Relaxed structures: In2GaPSb2

In In2GaPSb2, every P atom was replaced by N or As. Each began in the structure of In2GaPSb2, and the atoms and the lattice relaxed within its symmetry.

In2GaAsSb2 (Imm2), held on the lattice of In2GaPSb2, relaxed in PBE (VASP):
{"group": "Imm2", "cell": {"a": 4.409, "b": 13.343, "c": 6.252}, "sites": [["As", "2b", 0, 0.5, 0.2743], ["Ga", "2a", 0, 0, 0.9818], ["In", "4d", 0, 0.3441, 0.0116], ["Sb", "4d", 0, 0.1595, 0.2353]]}
